Relaxed structures: Rb2CdGeSe4

Shear strain was applied to Rb2CdGeSe4 between [100] and [001]. The strain is the decrease of the right angle between them, in hundredths of a radian. Indices refer to the conventional cell of the ordered crystal (I-4). Only the atoms relaxed in the strained cells.

Rb2CdGeSe4 (I-4), +1.5% shear strain between [100] and [001], relaxed in HSE06 (VASP):
8
Lattice="-3.8206 4.4187 -3.8527 3.8847 4.4788 3.8527 3.8206 -4.4187 -3.8527" pbc="T T T"
Ge 0.014 2.224 -3.85
Se 1.679 1.007 -2.697
Se -1.125 3.446 -2.176
Se 4.997 -0.986 -1.669
Se 2.218 5.49 -1.145
Rb 3.866 2.254 -0.008
Cd 0.045 4.449 -0.005
Rb 3.877 4.479 3.844

Rb2CdGeSe4 (I-4), +1.5% shear strain between [100] and [001], relaxed in PBEsol (GPAW):
8
Lattice="-3.8097 4.2375 -3.8417 3.8737 4.2952 3.8417 3.8097 -4.2375 -3.8417" pbc="T T T"
Ge 0.014 2.133 -3.839
Se 1.695 0.936 -2.665
Se -1.148 3.331 -2.147
Se 5.009 -0.919 -1.684
Se 2.19 5.242 -1.17
Rb 3.853 2.162 -0.008
Cd 0.047 4.267 -0.004
Rb 3.867 4.295 3.834

Rb2CdGeSe4 (I-4), +1.5% shear strain between [100] and [001], relaxed in r2SCAN (VASP):
8
Lattice="-3.8345 4.3177 -3.8667 3.8989 4.3764 3.8667 3.8345 -4.3177 -3.8667" pbc="T T T"
Ge 0.014 2.173 -3.864
Se 1.691 0.974 -2.697
Se -1.138 3.379 -2.179
Se 5.024 -0.956 -1.682
Se 2.22 5.356 -1.158
Rb 3.882 2.203 -0.009
Cd 0.045 4.348 -0.004
Rb 3.891 4.377 3.858

Rb2CdGeSe4 (I-4), +3% shear strain between [100] and [001], relaxed in HSE06 (VASP):
8
Lattice="-3.7885 4.3886 -3.8527 3.9168 4.5088 3.8527 3.7885 -4.3886 -3.8527" pbc="T T T"
Ge 0.029 2.225 -3.848
Se 1.685 1.005 -2.691
Se -1.1 3.453 -2.173
Se 4.99 -0.962 -1.665
Se 2.257 5.522 -1.139
Rb 3.88 2.283 -0.016
Cd 0.089 4.449 -0.009
Rb 3.902 4.509 3.836

Rb2CdGeSe4 (I-4), +3% shear strain between [100] and [001], relaxed in PBEsol (GPAW):
8
Lattice="-3.7777 4.2087 -3.8417 3.9057 4.324 3.8417 3.7777 -4.2087 -3.8417" pbc="T T T"
Ge 0.027 2.133 -3.836
Se 1.7 0.929 -2.662
Se -1.122 3.337 -2.142
Se 5.003 -0.896 -1.679
Se 2.227 5.276 -1.166
Rb 3.865 2.19 -0.016
Cd 0.094 4.267 -0.009
Rb 3.893 4.326 3.826

Rb2CdGeSe4 (I-4), +3% shear strain between [100] and [001], relaxed in r2SCAN (VASP):
8
Lattice="-3.8023 4.2883 -3.8667 3.9311 4.4058 3.8667 3.8023 -4.2883 -3.8667" pbc="T T T"
Ge 0.029 2.173 -3.861
Se 1.697 0.97 -2.692
Se -1.112 3.386 -2.176
Se 5.017 -0.934 -1.678
Se 2.258 5.388 -1.152
Rb 3.896 2.231 -0.016
Cd 0.089 4.348 -0.009
Rb 3.915 4.408 3.851

Rb2CdGeSe4 (I-4), +4.5% shear strain between [100] and [001], relaxed in HSE06 (VASP):
8
Lattice="-3.7564 4.3586 -3.8527 3.9489 4.5389 3.8527 3.7564 -4.3586 -3.8527" pbc="T T T"
Ge 0.043 2.225 -3.846
Se 1.692 1.003 -2.686
Se -1.074 3.46 -2.17
Se 4.984 -0.938 -1.661
Se 2.295 5.553 -1.133
Rb 3.893 2.312 -0.024
Cd 0.133 4.45 -0.014
Rb 3.926 4.54 3.828

Rb2CdGeSe4 (I-4), +4.5% shear strain between [100] and [001], relaxed in PBEsol (GPAW):
8
Lattice="-3.7457 4.1799 -3.8417 3.9376 4.3528 3.8417 3.7457 -4.1799 -3.8417" pbc="T T T"
Ge 0.041 2.133 -3.833
Se 1.706 0.922 -2.66
Se -1.096 3.344 -2.137
Se 4.996 -0.873 -1.673
Se 2.264 5.309 -1.162
Rb 3.877 2.217 -0.024
Cd 0.14 4.268 -0.013
Rb 3.919 4.357 3.818

Rb2CdGeSe4 (I-4), +4.5% shear strain between [100] and [001], relaxed in r2SCAN (VASP):
8
Lattice="-3.7701 4.259 -3.8667 3.9633 4.4352 3.8667 3.7701 -4.259 -3.8667" pbc="T T T"
Ge 0.043 2.173 -3.859
Se 1.703 0.966 -2.687
Se -1.086 3.394 -2.173
Se 5.011 -0.912 -1.674
Se 2.296 5.419 -1.146
Rb 7.709 0.182 -0.024
Rb 3.909 2.259 -0.024
Cd 0.134 4.348 -0.013
